Cubic TaFeIrZn from first principles

This crystal was derived from TiFeIrZn (F-43m) by replacing Ti by Ta.

Structure relaxed by r2SCAN in our DFT code. Also run on that structure: PBEsol+SOC (VASP). Relaxed separately: PBEsol (VASP) and the machine-learned potential MACE-MPA-0.

Computing times, on virtual CPUs of a shared AMD EPYC server
Method | k-points | One run
r2SCAN (our DFT code) | 11×11×11 | 28 s on 1 CPU
r2SCAN (GPAW) | 11×11×11 | not given
PBEsol (VASP) | 11×11×11 | not given
PBEsol+SOC (VASP) | 11×11×11 | not given
MS-B86bl (VASP) | 11×11×11 | not given
r2SCAN+rVV10 (our DFT code) | 11×11×11 | 22 s on 1 CPU
sX-LDA (VASP) | 10×10×10 | not given
HSE06 (VASP) | 10×10×10 | not given
RPA@PBEsol (VASP) | n/a | not given
MACE-MPA-0 | n/a | under 1 s on 1 CPU
PBEsol+DMFT (w2dynamics) | 18×18×18 | not given
One run is the wall time to compute the 4-atom cell from scratch, at fixed geometry with those k-points, plus any analysis of its bands, orbitals and charges, which differs between methods. sX-LDA (VASP) takes its exact exchange from every second k-point along each axis. HSE06 (VASP) takes its exact exchange from every second k-point along each axis. The RPA's time for a cell covers about twenty starts of its program, on the primitive cell and several k-meshes, which count as one run. DMFT's k-points and times are for primitive cells, which can have fewer atoms, and one run covers its bands and all the iterations of its loop.

The properties listed below are for a state with no moment on Fe. The Fermi velocity is from interpolated bands, which at times puts it 10 to 20% too low. The density of states is a broadened average over interpolated bands, and can be 20% or more from the value at the Fermi level itself.

The crystal is cubic (F-43m). Its primitive cell in fractional coordinates:
a, b, c = 4.276, 4.276, 4.276 Å; α, β, γ = 60°, 60°, 60°
Ta 0 0 0
Fe 0.75 0.75 0.75
Zn 0.5 0.5 0.5
Ir 0.25 0.25 0.25

Property | Method and value
Formation energy (eV/atom) | r2SCAN gives −0.303, PBEsol gives −0.363, MACE-MPA-0 gives −0.326
Volume per atom (Å³) | r2SCAN gives 13.82, PBEsol gives 13.67, MACE-MPA-0 gives 14.26
Bulk modulus (GPa) | MACE-MPA-0 gives 223
Density of states at E_F (states/eV per atom) | r2SCAN gives 0.14, PBEsol gives 0.21, PBEsol+SOC gives 0.23
Shear modulus (GPa) | MACE-MPA-0 gives 70
Debye temperature from elasticity (K) | MACE-MPA-0 gives 305
Highest phonon at Γ (cm⁻¹) | r2SCAN gives 245, PBEsol gives 236, MACE-MPA-0 gives 210
Mean Fermi velocity (10⁵ m/s) | PBEsol gives 2.5

It has no band gap in r2SCAN, and the states at the Fermi level are mainly Fe d and Ir d. LDA in our DFT code disagrees on the shear modulus, giving 108 GPa. The hybrid HSE06 in our DFT code has no result, as its electronic state failed the program's own checks. Dynamical mean-field theory (PBEsol+DMFT in w2dynamics; U = 6.6 eV and J = 0.82 eV on Fe d) describes the paramagnet at 600 K. Such results depend on U and J. The paramagnet is a Fermi liquid. It has a mass enhancement of 1.4 and no large unscreened d moment.

At 0 K, r2SCAN finds no imaginary vibration at the zone centre. The RPA's numerical error is about 5 meV per atom in a crystal with a clear gap and 15 in one without (40 in a magnetic metal), or at times three times that, so it doesn't resolve smaller differences. Its formation energies count from magnetic elements whose own energies can be 0.1 to 0.2 eV per atom off. In RPA@PBEsol (VASP), at the r2SCAN geometry and so with some strain energy, this crystal's formation energy from the elements is −0.377 eV/atom.